Relaxed structures: InGaBi2

Biaxial strain was applied to InGaBi2 in the (001) plane. Positive strain is tensile. The atoms and the rest of the lattice relaxed, so that the only stress is the imposed one.

InGaBi2 (P4/mmm), unstable to distortion according to a learned potential, relaxed in PBE (VASP):
{"group": "P4/mmm", "cell": {"a": 4.033, "c": 6.933}, "sites": [["Bi", "2h", 0.5, 0.5, 0.2385], ["Ga", "1a", 0, 0, 0], ["In", "1b", 0, 0, 0.5]]}

InGaBi2 (P4/mmm), unstable to distortion according to a learned potential, relaxed in LDA (CP2K):
{"group": "P4/mmm", "cell": {"a": 3.932, "c": 6.754}, "sites": [["Bi", "2h", 0.5, 0.5, 0.2417], ["Ga", "1a", 0, 0, 0], ["In", "1b", 0, 0, 0.5]]}

InGaBi2 (P4/mmm), +1.5% biaxial strain in the (001) plane, relaxed in PBE (VASP):
{"group": "P4/mmm", "cell": {"a": 4.094, "c": 6.813}, "sites": [["Bi", "2h", 0.5, 0.5, 0.242], ["Ga", "1a", 0, 0, 0], ["In", "1b", 0, 0, 0.5]]}

InGaBi2 (P4/mmm), +1.5% biaxial strain in the (001) plane, relaxed in LDA (CP2K):
{"group": "P4/mmm", "cell": {"a": 3.991, "c": 6.649}, "sites": [["Bi", "2h", 0.5, 0.5, 0.2453], ["Ga", "1a", 0, 0, 0], ["In", "1b", 0, 0, 0.5]]}

InGaBi2 (P4/mmm), +3% biaxial strain in the (001) plane, relaxed in PBE (VASP):
{"group": "P4/mmm", "cell": {"a": 4.154, "c": 6.721}, "sites": [["Bi", "2h", 0.5, 0.5, 0.2436], ["Ga", "1a", 0, 0, 0], ["In", "1b", 0, 0, 0.5]]}

InGaBi2 (P4/mmm), +3% biaxial strain in the (001) plane, relaxed in LDA (CP2K):
{"group": "P4/mmm", "cell": {"a": 4.05, "c": 6.573}, "sites": [["Bi", "2h", 0.5, 0.5, 0.2455], ["Ga", "1a", 0, 0, 0], ["In", "1b", 0, 0, 0.5]]}

InGaBi2 (P4/mmm), +4.5% biaxial strain in the (001) plane, relaxed in PBE (VASP):
{"group": "P4/mmm", "cell": {"a": 4.215, "c": 6.645}, "sites": [["Bi", "2h", 0.5, 0.5, 0.2444], ["Ga", "1a", 0, 0, 0], ["In", "1b", 0, 0, 0.5]]}

InGaBi2 (P4/mmm), +4.5% biaxial strain in the (001) plane, relaxed in LDA (CP2K):
{"group": "P4/mmm", "cell": {"a": 4.109, "c": 6.481}, "sites": [["Bi", "2h", 0.5, 0.5, 0.2453], ["Ga", "1a", 0, 0, 0], ["In", "1b", 0, 0, 0.5]]}

InGaBi2 (P4/mmm), +4.5% biaxial strain in the (001) plane, other dimensions held, relaxed in PBE (VASP):
{"group": "P4/mmm", "cell": {"a": 4.215, "c": 6.931}, "sites": [["Bi", "2h", 0.5, 0.5, 0.2379], ["Ga", "1a", 0, 0, 0], ["In", "1b", 0, 0, 0.5]]}

InGaBi2 (P4/mmm), +4.5% biaxial strain in the (001) plane, other dimensions held, relaxed in LDA (CP2K):
{"group": "P4/mmm", "cell": {"a": 4.109, "c": 6.755}, "sites": [["Bi", "2h", 0.5, 0.5, 0.2465], ["Ga", "1a", 0, 0, 0], ["In", "1b", 0, 0, 0.5]]}
